Relaxed structures: BiGaS3

In BiGaS3 at 0.5 GPa, every Bi atom was replaced by Y or Sb. Each began in the structure of BiGaS3, and the atoms and the lattice relaxed at 0.5 GPa within its symmetry.

YGaS3 (R3c), at 0.5 GPa, relaxed in PBEsol (doubtful):
{"group": "R3c", "cell": {"a": 6.554, "c": 19.138}, "sites": [["Ga", "6a", 0, 0, 0.4], ["S", "18b", 0.0017, 0.3334, 0.2333], ["Y", "6a", 0, 0, 0.15]]}
